Relaxed structures: ZrMn6Ge6

The amount of Ga in ZrMn6Ge6 was varied, by putting it in place of one Ge atom (site 2 of 3) in cells of 39 and 13 atoms. In each cell the atoms and the lattice relaxed.

Ga substituting for Ge (site 2 of 3) in ZrMn6Ge6 (P6/mmm), 5.56% Ga, spin-polarized, relaxed in PBEsol:
{"group": "P-62m", "cell": {"a": 8.732, "c": 8.027}, "sites": [["Ga", "1b", 0, 0, 0.5], ["Ge", "1a", 0, 0, 0], ["Ge", "2c", "1/3", "2/3", 0], ["Ge", "2d", "1/3", "2/3", 0.5], ["Ge", "3f", 0, 0.3346, 0], ["Ge", "3g", 0, 0.3293, 0.5], ["Ge", "6i", 0, 0.6685, 0.3399], ["Mn", "6i", 0, 0.1674, 0.2464], ["Mn", "12l", 0.1662, 0.5007, 0.2493], ["Zr", "3f", 0, 0.6671, 0]]}

Ga substituting for Ge (site 2 of 3) in ZrMn6Ge6 (P6/mmm), 16.7% Ga, spin-polarized, relaxed in PBEsol:
{"group": "P-6m2", "cell": {"a": 5.033, "c": 8.068}, "sites": [["Ga", "1b", 0, 0, 0.5], ["Ge", "1a", 0, 0, 0], ["Ge", "1c", "1/3", "2/3", 0], ["Ge", "1d", "1/3", "2/3", 0.5], ["Ge", "2i", "2/3", "1/3", 0.3396], ["Mn", "6n", 0.167, 0.3341, 0.2469], ["Zr", "1e", "2/3", "1/3", 0]]}

Ga substituting for Ge (site 2 of 3) in ZrMn6Ge6 (P6/mmm), 16.7% Ga, spin-polarized, relaxed in HSE06 (doubtful):
{"group": "P-6m2", "cell": {"a": 5.447, "c": 8.425}, "sites": [["Ga", "1b", 0, 0, 0.5], ["Ge", "1a", 0, 0, 0], ["Ge", "1c", "1/3", "2/3", 0], ["Ge", "1d", "1/3", "2/3", 0.5], ["Ge", "2i", "2/3", "1/3", 0.338], ["Mn", "6n", 0.1667, 0.3333, 0.2459], ["Zr", "1e", "2/3", "1/3", 0]]}
